Relaxed structures: MgLa2Rh3Ge4

In MgLa2Rh3Ge4, one La atom in 8 was replaced by K or Ce. All runs used one cell of 40 atoms, in which the atoms and the lattice relaxed.

MgLa2Rh3Ge4 (P-4m2), relaxed in r2SCAN:
{"group": "P-4m2", "cell": {"a": 4.314, "c": 10.443}, "sites": [["Ge", "1c", 0.5, 0.5, 0.5], ["Ge", "1d", 0, 0, 0.5], ["Ge", "2g", 0, 0.5, 0.8542], ["La", "2g", 0, 0.5, 0.262], ["Mg", "1a", 0, 0, 0], ["Rh", "1b", 0.5, 0.5, 0], ["Rh", "2g", 0, 0.5, 0.6177]]}

MgLa2Rh3Ge4 (P-4m2), relaxed in PBEsol:
{"group": "P-4m2", "cell": {"a": 4.275, "c": 10.384}, "sites": [["Ge", "1c", 0.5, 0.5, 0.5], ["Ge", "1d", 0, 0, 0.5], ["Ge", "2g", 0, 0.5, 0.854], ["La", "2g", 0, 0.5, 0.2626], ["Mg", "1a", 0, 0, 0], ["Rh", "1b", 0.5, 0.5, 0], ["Rh", "2g", 0, 0.5, 0.6188]]}

K substituting for La in MgLa2Rh3Ge4 (P-4m2), 1 in 8, relaxed in r2SCAN:
40
Lattice="0 8.5877 0 -8.6787 0 0 4.3394 4.2938 10.4492" pbc="T T T"
Mg 0 0.056 0.024
Mg 0 4.238 0.024
Rh -6.527 6.441 0.003
Rh -2.152 6.441 0.003
Ge -6.465 4.351 1.506
Ge -2.214 4.351 1.506
Ge -6.465 8.53 1.506
Ge -2.214 8.53 1.506
La -4.339 2.147 2.686
K 0 2.147 2.691
La 0 6.441 2.734
La -4.339 6.441 2.791
Rh -6.52 4.283 3.994
Rh -2.159 4.283 3.994
Rh -6.52 8.598 3.994
Rh -2.159 8.598 3.994
Ge -4.339 4.259 5.21
Ge 0 4.313 5.232
Ge -2.152 6.441 5.23
Ge 2.152 6.441 5.23
Ge -4.339 8.622 5.21
Ge 0 8.568 5.232
Ge -6.482 10.735 5.259
Ge -2.197 10.735 5.259
Rh -4.339 6.441 6.388
Rh 0 10.735 6.436
Rh 0 6.441 6.498
Rh -4.339 10.735 6.51
La -2.175 4.301 7.721
La 2.175 4.301 7.721
La -2.175 8.581 7.721
La 2.175 8.581 7.721
Ge -4.339 6.441 8.876
Ge 0 10.735 8.887
Ge 0 6.441 8.968
Ge -4.339 10.735 8.968
Rh -2.145 6.441 10.44
Rh 2.145 6.441 10.44
Mg 0 8.632 10.438
Mg 0 12.837 10.438

K substituting for La in MgLa2Rh3Ge4 (P-4m2), 1 in 8, relaxed in PBEsol:
40
Lattice="0 8.5111 0 -8.5947 0 0 4.2974 4.2555 10.4015" pbc="T T T"
Mg 0 0.037 0.02
Mg 0 4.219 0.02
Rh -6.459 6.383 0.001
Rh -2.136 6.383 0.001
Ge -6.403 4.304 1.506
Ge -2.192 4.304 1.506
Ge -6.403 8.463 1.506
Ge -2.192 8.463 1.506
La -4.297 2.128 2.706
K 0 2.128 2.664
La 0 6.383 2.742
La -4.297 6.383 2.764
Rh -6.453 4.248 3.964
Rh -2.142 4.248 3.964
Rh -6.453 8.518 3.964
Rh -2.142 8.518 3.964
Ge -4.297 4.233 5.189
Ge 0 4.251 5.205
Ge -2.141 6.383 5.206
Ge 2.141 6.383 5.206
Ge -4.297 8.534 5.189
Ge 0 8.516 5.205
Ge -2.153 10.639 5.233
Ge 2.153 10.639 5.233
Rh -4.297 6.383 6.388
Rh 0 6.383 6.448
Rh -4.297 10.639 6.47
Rh 0 10.639 6.465
La -2.153 4.257 7.679
La 2.153 4.257 7.679
La -2.153 8.509 7.679
La 2.153 8.509 7.679
Ge -4.297 6.383 8.844
Ge 0 6.383 8.887
Ge -4.297 10.639 8.907
Ge 0 10.639 8.89
Rh -2.125 6.383 10.381
Rh 2.125 6.383 10.381
Mg 0 8.517 10.393
Mg 0 12.761 10.393
